Orthorhombic Hf2TiRu4Al from first principles

Hf2TiRu4Al was built from Hf3Ru4Al (Pmmm) by replacing 33.3% of the Hf by Ti in an ordered pattern.

Method
The geometry is from r2SCAN (our DFT code, 500 eV cutoff) under symmetry constraints. Values from the hybrid HSE06 (our DFT code) and PBEsol (our DFT code) follow a separate relaxation.

Computing times, on virtual CPUs of a shared Intel Xeon server
Method | k-points | One run
r2SCAN (our DFT code) | 12×9×5 | 2.7 min on 1 CPU
r2SCAN (VASP) | 12×9×5 | not given
PBEsol (our DFT code) | 12×9×5 | 1.9 min on 1 CPU
OFR2 (VASP) | 12×9×5 | not given
r2SCAN+SOC (our DFT code) | 12×9×5 | 1.8 min on 4 CPUs
HSE06 (our DFT code) | 10×7×4 | 90 s on 6 CPUs
One run is the wall time to compute the 8-atom cell from scratch, at fixed geometry with those k-points, plus any analysis of its bands, orbitals and charges, which differs between methods.

HSE06 tends to make a metal's bands too wide and its moments too large, so a GGA is often nearer to measurement. The density of states is a broadened average over interpolated bands, and can be 20% or more from the value at the Fermi level itself.

Structure
The crystal is orthorhombic (Pmmm). Its primitive cell in POSCAR format:
Hf2TiRu4Al
1.0
3.1605 0 0
0 4.4043 0
0 0 8.8455
Al Ru Ti Hf
1 4 1 2
Direct
0 0 0.5
0.5 0.5 0
0.5 0.5 0.5
0.5 0 0.2471
0.5 0 0.7529
0 0 0
0 0.5 0.2564
0 0.5 0.7436

Stability
At 0 K, PBEsol finds no imaginary vibration at the zone centre. Its r2SCAN energy of mixing from Hf3Ru4Al and Ti3Ru4Al in the Pmmm structure is +19 meV/atom.

Properties
Formation energy (eV/atom): r2SCAN gives −0.829, HSE06 gives −0.976, PBEsol gives −0.731
Volume per atom (Å³): r2SCAN gives 15.39, HSE06 gives 15.28, PBEsol gives 15.15
Bulk modulus (GPa): r2SCAN gives 217, HSE06 gives 223, PBEsol gives 220
Density of states within 0.4 eV of E_F (states/eV per atom): r2SCAN gives 0.34, HSE06 gives 0.26, PBEsol gives 0.37
Shear modulus (GPa): r2SCAN gives 109, HSE06 gives 120, PBEsol gives 107
Debye temperature from elasticity (K): r2SCAN gives 414, HSE06 gives 434, PBEsol gives 410

It has no band gap in r2SCAN. It has none in HSE06 either.